Relaxed structures: BaAlGe

One point defect at a time was put into BaAlGe: Al vacancy; Ge-on-Al antisite; Ba vacancy. The perfect cell has 24 atoms. Its lattice was held, and the atoms relaxed.

BaAlGe (P-6m2), relaxed in PBEsol (GPAW):
{"group": "P-6m2", "cell": {"a": 4.347, "c": 5.079}, "sites": [["Al", "1d", "1/3", "2/3", 0.5], ["Ba", "1e", "2/3", "1/3", 0], ["Ge", "1b", 0, 0, 0.5]]}

A neutral Al vacancy in BaAlGe (P-6m2), 24-atom cell, relaxed in PBEsol (GPAW):
{"group": "P-6m2", "cell": {"a": 8.694, "c": 10.158}, "sites": [["Al", "1b", 0, 0, 0.5], ["Al", "3j", 0.5065, 0.013, 0], ["Al", "3k", 0.0026, 0.5013, 0.5], ["Ba", "2i", "2/3", "1/3", 0.2497], ["Ba", "6n", 0.1622, 0.3244, 0.239], ["Ge", "1c", "1/3", "2/3", 0], ["Ge", "1d", "1/3", "2/3", 0.5], ["Ge", "3j", 0.3198, 0.1599, 0], ["Ge", "3k", 0.3331, 0.1666, 0.5]]}

A neutral Ge-on-Al antisite in BaAlGe (P-6m2), 24-atom cell, relaxed in PBEsol (GPAW):
{"group": "P-6m2", "cell": {"a": 8.694, "c": 10.158}, "sites": [["Al", "1b", 0, 0, 0.5], ["Al", "3j", 0.0015, 0.5008, 0], ["Al", "3k", 0.0019, 0.5009, 0.5], ["Ba", "2i", "2/3", "1/3", 0.2522], ["Ba", "6n", 0.1632, 0.3264, 0.2469], ["Ge", "1a", 0, 0, 0], ["Ge", "1c", "1/3", "2/3", 0], ["Ge", "1d", "1/3", "2/3", 0.5], ["Ge", "3j", 0.3381, 0.1691, 0], ["Ge", "3k", 0.3331, 0.1665, 0.5]]}

A neutral Ba vacancy in BaAlGe (P-6m2), 24-atom cell, relaxed in PBEsol (GPAW):
{"group": "P-6m2", "cell": {"a": 8.694, "c": 10.158}, "sites": [["Al", "2h", "1/3", "2/3", 0.2443], ["Al", "6n", 0.3294, 0.1647, 0.2548], ["Ba", "1b", 0, 0, 0.5], ["Ba", "3j", 0.5, 0.0001, 0], ["Ba", "3k", 0.0022, 0.5011, 0.5], ["Ge", "2i", "2/3", "1/3", 0.2435], ["Ge", "6n", 0.1675, 0.3349, 0.2536]]}
